Relaxed structures: ScGaAl2N4

A uniaxial stress strained ScGaAl2N4 along [100]. Positive strain is tensile. The atoms and the rest of the lattice relaxed, so that the only stress is the imposed one.

ScGaAl2N4 (P4mm), relaxed in PBE (VASP):
{"group": "P4mm", "cell": {"a": 3.03, "c": 8.428}, "sites": [["Al", "1a", 0, 0, 0.0041], ["Al", "1b", 0.5, 0.5, 0.2408], ["Ga", "1b", 0.5, 0.5, 0.7619], ["N", "1a", 0, 0, 0.236], ["N", "1a", 0, 0, 0.7659], ["N", "1b", 0.5, 0.5, 0.0052], ["N", "1b", 0.5, 0.5, 0.489], ["Sc", "1a", 0, 0, 0.4971]]}

ScGaAl2N4 (P4mm), relaxed in PBEsol (CP2K):
{"group": "P4mm", "cell": {"a": 3.012, "c": 8.388}, "sites": [["Al", "1a", 0, 0, 0.0034], ["Al", "1b", 0.5, 0.5, 0.2421], ["Ga", "1b", 0.5, 0.5, 0.7594], ["N", "1a", 0, 0, 0.2375], ["N", "1a", 0, 0, 0.7643], ["N", "1b", 0.5, 0.5, 0.0045], ["N", "1b", 0.5, 0.5, 0.4907], ["Sc", "1a", 0, 0, 0.4981]]}

ScGaAl2N4 (P4mm), -1% uniaxial strain along [100], relaxed in PBE (VASP):
{"group": "Pmm2", "cell": {"a": 3.0, "b": 3.028, "c": 8.466}, "sites": [["Al", "1a", 0, 0, 0.0044], ["Al", "1d", 0.5, 0.5, 0.2407], ["Ga", "1d", 0.5, 0.5, 0.7624], ["N", "1a", 0, 0, 0.2359], ["N", "1a", 0, 0, 0.7658], ["N", "1d", 0.5, 0.5, 0.0053], ["N", "1d", 0.5, 0.5, 0.4884], ["Sc", "1a", 0, 0, 0.497]]}

ScGaAl2N4 (P4mm), -1% uniaxial strain along [100], relaxed in PBEsol (CP2K):
{"group": "Pmm2", "cell": {"a": 2.982, "b": 3.011, "c": 8.42}, "sites": [["Al", "1a", 0, 0, 0.0036], ["Al", "1d", 0.5, 0.5, 0.2421], ["Ga", "1d", 0.5, 0.5, 0.7596], ["N", "1a", 0, 0, 0.2375], ["N", "1a", 0, 0, 0.7642], ["N", "1d", 0.5, 0.5, 0.0045], ["N", "1d", 0.5, 0.5, 0.4904], ["Sc", "1a", 0, 0, 0.4981]]}

ScGaAl2N4 (P4mm), -2% uniaxial strain along [100], relaxed in PBE (VASP):
{"group": "Pmm2", "cell": {"a": 2.97, "b": 3.026, "c": 8.505}, "sites": [["Al", "1a", 0, 0, 0.0047], ["Al", "1d", 0.5, 0.5, 0.2407], ["Ga", "1d", 0.5, 0.5, 0.7631], ["N", "1a", 0, 0, 0.2358], ["N", "1a", 0, 0, 0.7657], ["N", "1d", 0.5, 0.5, 0.0053], ["N", "1d", 0.5, 0.5, 0.4878], ["Sc", "1a", 0, 0, 0.497]]}

ScGaAl2N4 (P4mm), -2% uniaxial strain along [100], relaxed in PBEsol (CP2K):
{"group": "Pmm2", "cell": {"a": 2.952, "b": 3.01, "c": 8.453}, "sites": [["Al", "1a", 0, 0, 0.0038], ["Al", "1d", 0.5, 0.5, 0.242], ["Ga", "1d", 0.5, 0.5, 0.7598], ["N", "1a", 0, 0, 0.2376], ["N", "1a", 0, 0, 0.7641], ["N", "1d", 0.5, 0.5, 0.0046], ["N", "1d", 0.5, 0.5, 0.4901], ["Sc", "1a", 0, 0, 0.498]]}

ScGaAl2N4 (P4mm), -3% uniaxial strain along [100], relaxed in PBE (VASP):
{"group": "Pmm2", "cell": {"a": 2.939, "b": 3.025, "c": 8.545}, "sites": [["Al", "1a", 0, 0, 0.0051], ["Al", "1d", 0.5, 0.5, 0.2408], ["Ga", "1d", 0.5, 0.5, 0.7638], ["N", "1a", 0, 0, 0.2356], ["N", "1a", 0, 0, 0.7656], ["N", "1d", 0.5, 0.5, 0.0052], ["N", "1d", 0.5, 0.5, 0.4869], ["Sc", "1a", 0, 0, 0.4969]]}

ScGaAl2N4 (P4mm), -3% uniaxial strain along [100], relaxed in PBEsol (CP2K):
{"group": "Pmm2", "cell": {"a": 2.921, "b": 3.011, "c": 8.485}, "sites": [["Al", "1a", 0, 0, 0.004], ["Al", "1d", 0.5, 0.5, 0.2421], ["Ga", "1d", 0.5, 0.5, 0.76], ["N", "1a", 0, 0, 0.2376], ["N", "1a", 0, 0, 0.764], ["N", "1d", 0.5, 0.5, 0.0045], ["N", "1d", 0.5, 0.5, 0.4898], ["Sc", "1a", 0, 0, 0.4981]]}

ScGaAl2N4 (P4mm), -3% uniaxial strain along [100], other dimensions held, relaxed in PBE (VASP):
{"group": "Pmm2", "cell": {"a": 2.939, "b": 3.03, "c": 8.428}, "sites": [["Al", "1a", 0, 0, 0.0043], ["Al", "1d", 0.5, 0.5, 0.241], ["Ga", "1d", 0.5, 0.5, 0.7617], ["N", "1a", 0, 0, 0.2363], ["N", "1a", 0, 0, 0.7654], ["N", "1d", 0.5, 0.5, 0.0051], ["N", "1d", 0.5, 0.5, 0.4888], ["Sc", "1a", 0, 0, 0.4974]]}

ScGaAl2N4 (P4mm), -3% uniaxial strain along [100], other dimensions held, relaxed in PBEsol (CP2K):
{"group": "Pmm2", "cell": {"a": 2.921, "b": 3.012, "c": 8.388}, "sites": [["Al", "1a", 0, 0, 0.0036], ["Al", "1d", 0.5, 0.5, 0.2423], ["Ga", "1d", 0.5, 0.5, 0.7593], ["N", "1a", 0, 0, 0.2377], ["N", "1a", 0, 0, 0.7639], ["N", "1d", 0.5, 0.5, 0.0045], ["N", "1d", 0.5, 0.5, 0.4904], ["Sc", "1a", 0, 0, 0.4983]]}
